Relaxed structures: Ga3AlSb4

One point defect at a time was put into Ga3AlSb4: Ga vacancy (site 1 of 2); Ga vacancy (site 2 of 2); Ga-on-Sb antisite (next to 2 Al and 2 Ga). The perfect cell has 32 atoms. Its lattice was held, and the atoms relaxed.

Ga3AlSb4 (C2221), relaxed in r2SCAN:
{"group": "C222_1", "cell": {"a": 12.301, "b": 12.303, "c": 6.131}, "sites": [["Al", "4b", 0, 0.1254, 0.75], ["Ga", "4b", 0, 0.3756, 0.25], ["Ga", "8c", 0.2494, 0.3749, 0.7495], ["Sb", "4a", 0.1248, 0.5, 0], ["Sb", "4a", 0.1259, 0, 0], ["Sb", "8c", 0.1252, 0.2505, 0.4982]]}

Ga3AlSb4 (C2221), relaxed in PBEsol:
{"group": "C222_1", "cell": {"a": 12.264, "b": 12.265, "c": 6.102}, "sites": [["Al", "4b", 0, 0.1254, 0.75], ["Ga", "4b", 0, 0.3756, 0.25], ["Ga", "8c", 0.2493, 0.3749, 0.7496], ["Sb", "4a", 0.1248, 0.5, 0], ["Sb", "4a", 0.1261, 0, 0], ["Sb", "8c", 0.1253, 0.2506, 0.498]]}

Ga3AlSb4 (C2221), relaxed in r2SCAN+D3(BJ)-ATM:
{"group": "C222_1", "cell": {"a": 12.25, "b": 12.251, "c": 6.105}, "sites": [["Al", "4b", 0, 0.1254, 0.75], ["Ga", "4b", 0, 0.3756, 0.25], ["Ga", "8c", 0.2494, 0.3749, 0.7495], ["Sb", "4a", 0.1248, 0.5, 0], ["Sb", "4a", 0.1259, 0, 0], ["Sb", "8c", 0.1252, 0.2505, 0.4981]]}

A neutral Ga vacancy (site 1 of 2) in Ga3AlSb4 (C2221), 32-atom cell, relaxed in r2SCAN:
31
Lattice="-6.1506 6.1513 -6.1308 6.1506 -6.1513 -6.1308 -6.1506 -6.1513 -6.1308" pbc="T T T"
Ga -3.067 -7.689 -13.792
Al -6.226 -4.643 -13.832
Ga -9.218 -1.539 -13.789
Sb -1.496 -9.21 -12.27
Sb -4.646 -6.161 -12.282
Sb -1.539 -3.104 -12.262
Sb -7.666 -3.057 -12.213
Sb -10.78 -0.018 -12.217
Ga 0.1 -7.655 -10.8
Ga -3.099 -4.623 -10.723
Ga -6.05 -1.557 -10.655
Al -0.1 -1.512 -10.651
Ga -3.041 1.547 -10.712
Sb 1.537 -9.247 -9.218
Sb -1.509 -6.163 -9.233
Sb 1.494 -3.073 -9.165
Sb -7.64 -0.007 -9.179
Sb -4.399 -2.992 -9.083
Sb -1.769 -0.082 -9.066
Ga 3.07 -7.691 -7.668
Al -6.075 -4.582 -7.694
Ga -0.07 -4.592 -7.622
Ga -6.076 1.505 -7.628
Sb -1.751 -3.01 -6.279
Sb -4.414 -0.071 -6.257
Sb 1.536 -6.128 -6.12
Al -0.099 -1.572 -4.675
Ga -3.026 -4.618 -4.615
Ga -3.118 1.549 -4.603
Sb 1.511 -3.066 -3.098
Sb -1.547 0.025 -3.077

A neutral Ga vacancy (site 1 of 2) in Ga3AlSb4 (C2221), 32-atom cell, relaxed in PBEsol:
31
Lattice="-6.1321 6.1324 -6.1024 6.1321 -6.1324 -6.1024 -6.1321 -6.1324 -6.1024" pbc="T T T"
Al -6.202 -4.653 -13.799
Ga -3.056 -7.666 -13.732
Sb -1.508 -9.203 -12.187
Sb -4.613 -6.122 -12.201
Sb -7.649 -3.072 -12.172
Sb -1.53 -3.089 -12.188
Sb -10.736 0.009 -12.177
Sb -4.608 0.018 -12.179
Ga 0.082 -7.598 -10.757
Ga -3.128 -4.547 -10.613
Ga -6.052 -1.586 -10.601
Al -0.083 -1.474 -10.595
Ga -3 1.479 -10.607
Sb 1.531 -9.208 -9.19
Sb -1.505 -6.118 -9.175
Sb -7.63 0.016 -9.16
Sb -4.62 3.048 -9.17
Sb 1.508 -3.087 -9.148
Sb -4.366 -2.86 -8.947
Sb -1.783 -0.197 -8.93
Al -6.06 -4.542 -7.69
Ga -3.06 -7.667 -7.63
Ga 3.059 -7.667 -7.629
Ga -0.068 -4.549 -7.555
Ga -6.062 1.474 -7.558
Sb -1.768 -2.886 -6.344
Sb -4.38 -0.192 -6.323
Al -0.085 -1.599 -4.662
Ga -2.985 -4.541 -4.646
Ga -3.144 1.48 -4.641
Sb -1.539 0.015 -3.079

A neutral Ga vacancy (site 1 of 2) in Ga3AlSb4 (C2221), 32-atom cell, relaxed in r2SCAN+D3(BJ)-ATM:
31
Lattice="-6.125 6.1256 -6.105 6.125 -6.1256 -6.105 -6.125 -6.1256 -6.105" pbc="T T T"
Al -6.193 -4.624 -13.78
Ga -3.053 -7.658 -13.733
Ga -9.181 -1.533 -13.732
Sb -1.497 -9.18 -12.21
Sb -4.619 -6.128 -12.223
Sb -1.533 -3.087 -12.203
Sb -7.634 -3.049 -12.165
Sb -10.734 -0.012 -12.171
Ga 0.095 -7.614 -10.76
Ga -3.099 -4.586 -10.656
Ga -6.031 -1.558 -10.606
Al -0.095 -1.497 -10.601
Ga -3.021 1.523 -10.647
Sb 1.533 -9.203 -9.186
Sb -1.5 -6.133 -9.191
Sb 1.496 -3.068 -9.135
Sb -7.614 0.001 -9.147
Sb -4.38 -2.949 -9.012
Sb -1.759 -0.108 -8.996
Al -6.056 -4.56 -7.668
Ga 3.056 -7.658 -7.635
Ga -0.065 -4.57 -7.583
Ga -6.058 1.497 -7.587
Sb -1.746 -2.969 -6.286
Sb -4.392 -0.103 -6.267
Sb 1.53 -6.106 -6.088
Al -0.096 -1.574 -4.661
Ga -3.005 -4.581 -4.613
Ga -3.117 1.523 -4.604
Sb 1.504 -3.057 -3.081
Sb -1.54 0.02 -3.071

A neutral Ga vacancy (site 2 of 2) in Ga3AlSb4 (C2221), 32-atom cell, relaxed in r2SCAN:
{"group": "C2", "cell": {"a": 17.369, "b": 12.303, "c": 12.262, "beta": 134.91}, "sites": [["Al", "2a", 0, 0.1252, 0], ["Al", "2b", 0, 0.1255, 0.5], ["Al", "4c", 0.0026, 0.8685, 0.2612], ["Ga", "2a", 0, 0.6246, 0], ["Ga", "4c", 0.0022, 0.3815, 0.7441], ["Ga", "4c", 0.2466, 0.6281, 0.5037], ["Ga", "4c", 0.2466, 0.6222, 0.9902], ["Ga", "4c", 0.2489, 0.374, 0.2515], ["Ga", "4c", 0.2499, 0.8759, 0.2476], ["Sb", "4c", 0.1177, 0.5106, 0.7245], ["Sb", "4c", 0.1187, 0.7385, 0.5131], ["Sb", "4c", 0.124, 0.2538, 0.996], ["Sb", "4c", 0.1242, 0.5017, 0.253], ["Sb", "4c", 0.1243, 0.9966, 0.2517], ["Sb", "4c", 0.1245, 0.7481, 0.9964], ["Sb", "4c", 0.1276, 0.2512, 0.5013], ["Sb", "4c", 0.1282, 0.9994, 0.7535]]}

A neutral Ga vacancy (site 2 of 2) in Ga3AlSb4 (C2221), 32-atom cell, relaxed in PBEsol:
{"group": "C2", "cell": {"a": 17.302, "b": 12.265, "c": 12.205, "beta": 134.86}, "sites": [["Al", "2a", 0, 0.1252, 0], ["Al", "2b", 0, 0.1255, 0.5], ["Al", "4c", 0.0047, 0.8685, 0.2629], ["Ga", "2a", 0, 0.6246, 0], ["Ga", "4c", 0.0044, 0.3813, 0.7468], ["Ga", "4c", 0.244, 0.63, 0.5018], ["Ga", "4c", 0.2441, 0.6204, 0.9866], ["Ga", "4c", 0.2459, 0.3789, 0.7515], ["Ga", "4c", 0.2469, 0.8712, 0.7411], ["Sb", "4c", 0.1088, 0.5163, 0.7129], ["Sb", "4c", 0.1101, 0.7325, 0.5074], ["Sb", "4c", 0.1249, 0.5001, 0.2531], ["Sb", "4c", 0.1254, 0.7496, 0.9981], ["Sb", "4c", 0.1261, 0.2533, 0.9987], ["Sb", "4c", 0.1266, 0.9972, 0.2535], ["Sb", "4c", 0.1279, 0.2517, 0.5007], ["Sb", "4c", 0.1286, 0.999, 0.7548]]}

A neutral Ga vacancy (site 2 of 2) in Ga3AlSb4 (C2221), 32-atom cell, relaxed in r2SCAN+D3(BJ)-ATM:
{"group": "C2", "cell": {"a": 17.296, "b": 12.251, "c": 12.21, "beta": 134.91}, "sites": [["Al", "2a", 0, 0.1253, 0], ["Al", "2b", 0, 0.1255, 0.5], ["Al", "4c", 0.0029, 0.8676, 0.2617], ["Ga", "2a", 0, 0.6246, 0], ["Ga", "4c", 0.0024, 0.3824, 0.7441], ["Ga", "4c", 0.2469, 0.6286, 0.5034], ["Ga", "4c", 0.2469, 0.6218, 0.9911], ["Ga", "4c", 0.2493, 0.3773, 0.7524], ["Ga", "4c", 0.2498, 0.3726, 0.2531], ["Sb", "4c", 0.1164, 0.5135, 0.7229], ["Sb", "4c", 0.1174, 0.7356, 0.512], ["Sb", "4c", 0.124, 0.2539, 0.9956], ["Sb", "4c", 0.1243, 0.9965, 0.2521], ["Sb", "4c", 0.1248, 0.5013, 0.2531], ["Sb", "4c", 0.1251, 0.7485, 0.9974], ["Sb", "4c", 0.1272, 0.2519, 0.5012], ["Sb", "4c", 0.1278, 0.9987, 0.7529]]}

A neutral Ga-on-Sb antisite (next to 2 Al and 2 Ga) in Ga3AlSb4 (C2221), 32-atom cell, spin-polarized, relaxed in r2SCAN:
32
Lattice="-6.1506 6.1513 -6.1308 6.1506 -6.1513 -6.1308 -6.1506 -6.1513 -6.1308" pbc="T T T"
Al -6.154 -4.711 -13.904
Ga -3.055 -7.703 -13.778
Ga -9.232 -1.561 -13.801
Ga -3.095 -1.528 -13.774
Sb -4.597 -6.153 -12.271
Sb -7.681 -3.125 -12.308
Sb -10.748 0.001 -12.252
Sb -1.568 -9.252 -12.218
Sb -1.531 -3.026 -12.215
Ga -6.149 -1.552 -10.75
Ga -0.013 -7.695 -10.736
Ga -3.081 -4.59 -10.722
Al -0.004 -1.44 -10.619
Ga -3.003 1.432 -10.606
Sb 1.547 -9.224 -9.212
Sb -1.541 -6.151 -9.196
Sb -4.615 -3.058 -9.184
Sb 1.547 -3.078 -9.181
Sb -7.682 0 -9.196
Ga -1.595 0 -9.196
Sb -4.615 3.058 -9.208
Ga -3.003 -1.432 -7.787
Ga -0.013 -4.608 -7.657
Al -6.165 -4.607 -7.647
Ga -6.149 1.552 -7.642
Sb -1.568 -3.051 -6.175
Sb 1.537 -6.126 -6.112
Sb -4.613 -0.025 -6.15
Ga -3.055 -4.6 -4.614
Al -0.014 -1.544 -4.614
Ga -3.095 1.528 -4.619
Sb -1.556 0 -3.065

A neutral Ga-on-Sb antisite (next to 2 Al and 2 Ga) in Ga3AlSb4 (C2221), 32-atom cell, spin-polarized, relaxed in PBEsol:
32
Lattice="-6.1321 6.1324 -6.1024 6.1321 -6.1324 -6.1024 -6.1321 -6.1324 -6.1024" pbc="T T T"
Al -6.18 -4.694 -13.848
Ga -3.056 -7.678 -13.719
Ga -9.204 -1.55 -13.731
Ga -3.082 -1.527 -13.708
Sb -1.571 -9.217 -12.16
Sb -4.596 -6.119 -12.225
Sb -7.654 -3.099 -12.237
Sb -1.522 -3.033 -12.172
Sb -10.728 -0.013 -12.185
Ga -0.001 -7.665 -10.691
Ga -3.071 -4.582 -10.679
Ga -6.127 -1.542 -10.696
Al -0.048 -1.439 -10.562
Ga -2.968 1.425 -10.537
Sb 1.532 -9.196 -9.156
Sb -1.536 -6.132 -9.154
Sb 1.532 -3.069 -9.151
Sb -7.659 0 -9.154
Ga -1.559 0 -9.154
Sb -4.596 3.049 -9.168
Sb -4.596 -3.049 -9.139
Ga -2.968 -1.425 -7.77
Al -6.141 -4.591 -7.61
Ga -0.001 -4.6 -7.616
Ga -6.127 1.542 -7.611
Sb 1.545 -6.1 -6.073
Sb -1.571 -3.048 -6.147
Sb -4.587 -0.032 -6.132
Ga -3.056 -4.587 -4.589
Al -0.009 -1.541 -4.595
Ga -3.082 1.527 -4.599
Sb -1.555 0 -3.051

A neutral Ga-on-Sb antisite (next to 2 Al and 2 Ga) in Ga3AlSb4 (C2221), 32-atom cell, spin-polarized, relaxed in r2SCAN+D3(BJ)-ATM:
32
Lattice="-6.125 6.1256 -6.105 6.125 -6.1256 -6.105 -6.125 -6.1256 -6.105" pbc="T T T"
Al -6.131 -4.696 -13.852
Ga -3.041 -7.671 -13.72
Ga -9.193 -1.555 -13.742
Ga -3.081 -1.522 -13.714
Sb -7.647 -3.114 -12.258
Sb -1.562 -9.213 -12.165
Sb -4.578 -6.125 -12.221
Sb -1.522 -3.011 -12.162
Sb -10.703 0 -12.199
Ga -0.011 -7.662 -10.69
Ga -3.068 -4.571 -10.678
Ga -6.124 -1.546 -10.706
Al -0.006 -1.429 -10.568
Ga -2.991 1.427 -10.56
Sb 1.541 -9.186 -9.172
Sb -1.535 -6.126 -9.157
Sb -7.65 0 -9.157
Ga -1.593 0 -9.157
Sb -4.597 3.046 -9.169
Sb 1.541 -3.065 -9.143
Sb -4.597 -3.046 -9.145
Ga -2.991 -1.427 -7.755
Al -6.139 -4.589 -7.614
Ga -0.011 -4.589 -7.625
Ga -6.124 1.546 -7.609
Sb -1.562 -3.038 -6.15
Sb 1.531 -6.1 -6.085
Sb -4.594 -0.026 -6.125
Ga -3.041 -4.58 -4.595
Al -0.014 -1.537 -4.596
Ga -3.081 1.522 -4.6
Sb -1.55 0 -3.052
